Relaxed structures: TaNbW2Se8

One point defect at a time was put into TaNbW2Se8: Nb-on-W antisite (site 1 of 2); O interstitial. The perfect cell has 24 atoms. Its lattice was held, and the atoms relaxed.

TaNbW2Se8 (Pmm2), relaxed in PBE+D3(BJ) (VASP):
{"group": "Pmm2", "cell": {"a": 3.35, "b": 12.68, "c": 5.809}, "sites": [["Nb", "1d", 0.5, 0.5, 0.1703], ["Se", "2g", 0, 0.1309, 0.6668], ["Se", "2g", 0, 0.3644, 0.3333], ["Se", "2h", 0.5, 0.1308, 0.1667], ["Se", "2h", 0.5, 0.3664, 0.8333], ["Ta", "1b", 0, 0.5, 0.6624], ["W", "1a", 0, 0, 0.3336], ["W", "1c", 0.5, 0, 0.8334]]}

A neutral Nb-on-W antisite (site 1 of 2) in TaNbW2Se8 (Pmm2), 24-atom cell, relaxed in PBE+D3(BJ) (VASP):
{"group": "Amm2", "cell": {"a": 12.68, "b": 6.7, "c": 11.617}, "sites": [["Nb", "2a", 0, 0, 0.3332], ["Nb", "4e", 0.5, 0.25, 0.9155], ["Se", "4c", 0.1298, 0, 0.6666], ["Se", "4c", 0.1322, 0, 0.1645], ["Se", "4c", 0.3645, 0, 0.8333], ["Se", "4c", 0.3647, 0, 0.3333], ["Se", "8f", 0.1321, 0.247, 0.9177], ["Se", "8f", 0.3658, 0.25, 0.0834], ["Ta", "2b", 0.5, 0, 0.1681], ["Ta", "2b", 0.5, 0, 0.6681], ["W", "2a", 0, 0, 0.8344], ["W", "4d", 0, 0.2482, 0.0827]]}

A neutral O interstitial in TaNbW2Se8 (Pmm2), 24-atom cell, relaxed in PBE+D3(BJ) (VASP):
25
Lattice="-6.6996 0 0 3.3498 0 5.8086 0 12.6798 0" pbc="T T T"
Se -4.678 8.263 0.62
Se -1.864 4.533 0.862
Se -5.121 4.578 0.936
W -5.065 0.04 0.979
W -1.716 0.037 0.979
Se -1.511 7.961 1.061
Se -3.394 1.698 1.941
Se -0.041 1.691 1.946
Se -3.388 11.059 1.948
Se -0.034 11.054 1.949
Ta -3.388 6.371 1.957
Ta -0.222 6.05 2.054
O 1.382 6.854 2.701
W -3.402 0.048 3.872
W -0.042 0.038 3.882
Se -3.437 4.603 3.862
Se -3.285 8.085 3.917
Se -0.106 4.433 3.958
Se -0.138 8.304 4.343
Se -1.725 1.694 4.849
Se 1.631 1.691 4.85
Nb -1.701 6.245 4.781
Nb 1.607 6.369 4.807
Se -1.739 11.092 4.84
Se 1.639 11.061 4.853
